Relaxed structures: PbSi2Ge3

In strained PbSi2Ge3, one Ge atom in 12 (next to 1 Pb and 3 Si) was replaced by P or As. All runs used one cell of 24 atoms, in which the atoms and the lattice normal to the strained plane relaxed.

PbSi2Ge3 (P3m1), under +0.75% of biaxial strain in the (0001) plane ({111} on the underlying cubic axes), relaxed in PBE (GPAW):
{"group": "P3m1", "cell": {"a": 4.157, "c": 10.292}, "sites": [["Ge", "1a", 0, 0, 0.7765], ["Ge", "1b", "1/3", "2/3", 0.3935], ["Ge", "1c", "2/3", "1/3", 0.0841], ["Pb", "1b", "1/3", "2/3", 0.6628], ["Si", "1a", 0, 0, 0.0113], ["Si", "1c", "2/3", "1/3", 0.3219]]}

P substituting for Ge (next to 1 Pb and 3 Si) in PbSi2Ge3 (P3m1), under +0.75% of biaxial strain in the (0001) plane ({111} on the underlying cubic axes), 1 in 12, relaxed in PBE (GPAW):
{"group": "P3m1", "cell": {"a": 8.315, "c": 10.239}, "sites": [["Ge", "1b", "1/3", "2/3", 0.2173], ["Ge", "1c", "2/3", "1/3", 0.9176], ["Ge", "3d", 0.1647, 0.3295, 0.9155], ["Ge", "3d", 0.339, 0.1695, 0.2268], ["Ge", "3d", 0.5001, 0.0003, 0.6075], ["P", "1a", 0, 0, 0.6065], ["Pb", "1a", 0, 0, 0.3335], ["Pb", "3d", 0.0051, 0.5025, 0.338], ["Si", "1b", "1/3", "2/3", 0.9805], ["Si", "1c", "2/3", "1/3", 0.6784], ["Si", "3d", 0.1626, 0.3253, 0.677], ["Si", "3d", 0.3328, 0.1664, 0.9906]]}

As substituting for Ge (next to 1 Pb and 3 Si) in PbSi2Ge3 (P3m1), under +0.75% of biaxial strain in the (0001) plane ({111} on the underlying cubic axes), 1 in 12, relaxed in PBE (GPAW):
{"group": "P3m1", "cell": {"a": 8.315, "c": 10.316}, "sites": [["As", "1a", 0, 0, 0.6029], ["Ge", "1b", "1/3", "2/3", 0.2208], ["Ge", "1c", "2/3", "1/3", 0.9157], ["Ge", "3d", 0.1661, 0.3321, 0.9174], ["Ge", "3d", 0.3408, 0.1704, 0.2241], ["Ge", "3d", 0.5001, 0.0002, 0.607], ["Pb", "1a", 0, 0, 0.3246], ["Pb", "3d", 0.0038, 0.5019, 0.3383], ["Si", "1b", "1/3", "2/3", 0.9862], ["Si", "1c", "2/3", "1/3", 0.6788], ["Si", "3d", 0.1683, 0.3366, 0.6806], ["Si", "3d", 0.3342, 0.1671, 0.9896]]}
